Crystal record: Mn2Nb4Si3Ge2 (Ibam)

The starting structure is that of Cr2Nb4Si5 (Ibam), with Cr replaced by Mn, and the Si on one of its sites replaced by Ge.

Method
VASP relaxed the atoms and the lattice in PBE, with PBE PAW potentials (Si, Mn_pv, Ge_d, Nb_pv), a 520 eV cutoff, Gaussian smearing of 0.1 eV and 5×5×5 k-points along the computed cell's own vectors. The spins are collinear and spin–orbit coupling is left out, so no moment has an orbital part. An atom's moment is the part within a sphere round it, so the atoms' moments needn't add up to the cell's. In a test, such moments on V to Ni lay typically 0.2 to 0.4 μB from measured ordered moments. In a test, a search of spin orders like the one below ended with antiparallel spins for three in four known antiferromagnets, and with parallel ones for seven in eight ferromagnets.

Computing times, on virtual CPUs of a shared server
Method | k-points | Work | Runs | Total CPU time
PBE (VASP) | 5×5×5 | 1 cell of 22 atoms, relaxed | 6 | 7.8 h
A total includes any relaxation, mostly from another method's geometry, and further runs for band edges, spin states, other properties or references, whose cells and meshes can differ.

The PBE formation energy is against the pure elements, each relaxed by the same method, and has no fitted corrections. In a test on known compounds, such values lay typically 0.05 eV per atom from measured enthalpies, and over 0.18 in one case of ten. It doesn't show whether the crystal is stable against other compounds.

Structure
The crystal is orthorhombic (Ibam). Its 22-atom cell in POSCAR format:
Mn2Nb4Si3Ge2
1.0
0 0 5.0495
8.0137 0 0
-4.0069 8.1617 2.5248
Si Mn Ge Nb
6 4 4 8
Direct
0.75 0 0
0.25 0 0
0.5715 0.5098 0.8571
0.4285 0.4902 0.1429
0.9285 0.6527 0.1429
0.0715 0.3473 0.8571
0.4409 0.3091 0.6181
0.0591 0.6909 0.3819
0.5591 0.6909 0.3819
0.9409 0.3091 0.6181
0.7828 0.4177 0.4344
0.2172 0.5823 0.5656
0.2828 0.0167 0.4344
0.7172 0.9833 0.5656
0.939 0.3179 0.1221
0.061 0.6821 0.8779
0.561 0.1959 0.8779
0.439 0.8041 0.1221
0.6384 0.7495 0.7232
0.3616 0.2505 0.2768
0.8616 0.0263 0.2768
0.1384 0.9737 0.7232

Spin moments in μB, in the same order of atoms:
PBE: 0.00 0.00 −0.02 0.02 0.02 −0.02 2.30 −2.30 −2.30 2.30 −0.02 0.02 −0.02 0.02 −0.01 0.01 0.01 −0.01 0.07 −0.07 −0.07 0.07

Results
Property | Method and value
Net spin moment of the 22-atom cell | PBE gives 0.00 μB
Formation energy | PBE gives −0.470 eV/atom
Volume | PBE gives 15.01 Å³ per atom

In PBE the state given has antiparallel spins that cancel, and no gap or one of under 0.1 eV. Its spins started with sizes of 4 μB on Mn. The crystal was first relaxed from a start with parallel spins, and two other patterns of signs were then tried at that geometry. The lower lay 24 meV per atom of Mn below the first state, so it was relaxed in its turn and is the one given. The first had parallel spins, with a net moment of 9.24 μB for this cell. An order that wasn't tried may lie lower. The relaxation kept the symmetry of the atoms and their starting spins. Any distortions of under 0.02 Å were then averaged out.